Ir3NiGe2Si2 (Pm)

Ir3NiGe2Si2 was built from Pt3NiGe2Si2 (Pm; itself made from PtSi by substitution) by replacing Pt by Ir.

How was it computed?
We optimised the atoms and lattice with plane-wave PBEsol in VASP, keeping the symmetry. For comparison we relaxed it with the machine-learned potential PET-OMat-S.

Computing times, on virtual CPUs of a shared server
Method | k-points | One run
PBEsol (VASP) | 6×10×6 | not given
r2SCAN (GPAW) | 6×10×6 | 7.3 min on 8 CPUs
PET-OMat-S | n/a | under 1 s on 1 CPU
One run is the wall time to compute the 8-atom cell from scratch, at fixed geometry with those k-points, plus any analysis of its bands, orbitals and charges, which differs between methods.

The density of states is a broadened average over interpolated bands, and can be 20% or more from the value at the Fermi level itself. The properties listed below are for a state with no moment on Ni.

What does the calculation predict?
Property | PBEsol | PET-OMat-S
Formation energy (eV/atom) | −0.546 | −0.483
Volume per atom (Å³) | 14.29 | 14.82
Bulk modulus (GPa) | n/a | 173
Density of states at E_F (states/eV per atom) | 0.27 | n/a

It has no band gap in PBEsol.

What is known of its stability?
At 0 K, PET-OMat-S finds it unstable, with imaginary vibration in a supercell of 64 atoms (down to 29i cm⁻¹).

Where are the atoms?
The crystal is monoclinic (Pm). Its primitive cell in fractional coordinates:
a, b, c = 5.445, 3.419, 6.14 Å; α, β, γ = 90°, 89.97°, 90°
Si 0.1843 0 0.4308
Si 0.8194 0.5 0.5733
Ni 0.5033 0 0.6927
Ge 0.684 0 0.0738
Ge 0.3174 0.5 0.9159
Ir 0.4939 0.5 0.3168
Ir 0.9981 0 0.7886
Ir 0.9995 0.5 0.2081